Relaxed structures: Mo4SeS3Te4

In a sheet of Mo4SeS3Te4, one Mo atom in 16 (next to 2 S, 1 Se and 3 Te) was replaced by Ta or W. All runs used one cell of 48 atoms, in which the atoms and the in-plane lattice relaxed.

Ta substituting for Mo (next to 2 S, 1 Se and 3 Te) in a sheet of Mo4SeS3Te4, 1 in 16, spin-polarized, relaxed in PBEsol:
48
Lattice="13.3817 -0.001 0 -6.6917 11.5904 0 0 0 16.4253" pbc="T T F"
Te 1.674 0.963 6.475
Te 5.021 0.967 6.472
Te 8.362 0.962 6.482
Te 11.708 0.971 6.5
Te 0.022 3.848 6.491
Te 3.348 3.866 6.522
Te 6.687 3.863 6.482
Te -1.675 6.788 6.491
Te 1.669 6.759 6.488
Te 5.017 6.763 6.481
Te 8.368 6.757 6.5
Te -3.348 9.662 6.475
Te 0.003 9.66 6.522
Te 3.347 9.656 6.481
Te 6.687 9.656 6.528
Te 10.016 3.851 6.551
Mo 0.029 1.899 8.39
Mo 3.353 1.906 8.372
Mo 6.682 1.926 8.369
Mo 10.011 1.883 8.401
Mo 1.684 4.839 8.388
Mo 5.034 4.837 8.378
Mo 8.309 4.831 8.401
Mo 0.014 7.731 8.388
Mo 3.344 7.726 8.373
Mo 6.688 7.704 8.383
Mo -3.36 7.768 8.39
Mo -4.994 10.639 8.376
Mo -1.692 10.644 8.372
Mo 1.687 10.634 8.378
Mo 4.997 10.633 8.383
Ta -1.644 4.846 8.465
S 1.698 0.953 9.832
S 5.02 0.967 9.831
S 8.334 0.95 9.833
S 11.715 0.958 9.825
S 0.053 3.824 9.845
S 6.663 3.845 9.833
S -1.681 6.827 9.845
S 1.683 6.767 9.827
S 5.011 6.759 9.826
S 8.36 6.769 9.825
S -3.345 9.687 9.832
S 3.34 9.653 9.826
Se 9.982 3.831 10.034
Se 3.364 3.851 10.006
Se -0.002 9.681 10.006
Se 6.695 9.661 10.001

W substituting for Mo (next to 2 S, 1 Se and 3 Te) in a sheet of Mo4SeS3Te4, 1 in 16, relaxed in PBEsol:
48
Lattice="13.32 -0.0003 0 -6.6602 11.5359 0 0 0 16.4253" pbc="T T F"
Te 1.664 0.961 6.483
Te 4.996 0.962 6.486
Te 8.323 0.961 6.483
Te 11.656 0.96 6.479
Te 0.004 3.842 6.481
Te 3.331 3.845 6.528
Te 6.659 3.844 6.483
Te 9.987 3.843 6.529
Te -1.666 6.734 6.481
Te 1.668 6.731 6.478
Te 4.994 6.729 6.481
Te 8.324 6.73 6.479
Te -3.331 9.613 6.483
Te 0 9.614 6.528
Te 3.329 9.612 6.481
Te 6.66 9.613 6.526
Mo -0.002 1.918 8.374
Mo 3.329 1.9 8.385
Mo 6.661 1.923 8.379
Mo 9.992 1.894 8.382
W -1.643 4.819 8.398
Mo 1.648 4.823 8.381
Mo 5.015 4.818 8.384
Mo 8.301 4.822 8.382
Mo -3.335 7.691 8.374
Mo 0.005 7.668 8.381
Mo 3.33 7.691 8.375
Mo 6.659 7.668 8.382
Mo -4.975 10.586 8.385
Mo -1.685 10.585 8.385
Mo 1.685 10.586 8.384
Mo 4.975 10.585 8.382
S 1.66 0.963 9.844
S 4.998 0.963 9.844
S 8.323 0.963 9.844
S 11.659 0.96 9.842
S -0.002 3.843 9.845
S 6.66 3.843 9.844
S -1.668 6.729 9.845
S 1.671 6.733 9.842
S 4.991 6.732 9.842
S 8.325 6.733 9.842
S -3.331 9.608 9.844
S 3.33 9.609 9.842
Se 3.329 3.847 10.014
Se 9.989 3.844 10.015
Se 0.001 9.611 10.014
Se 6.659 9.613 10.012
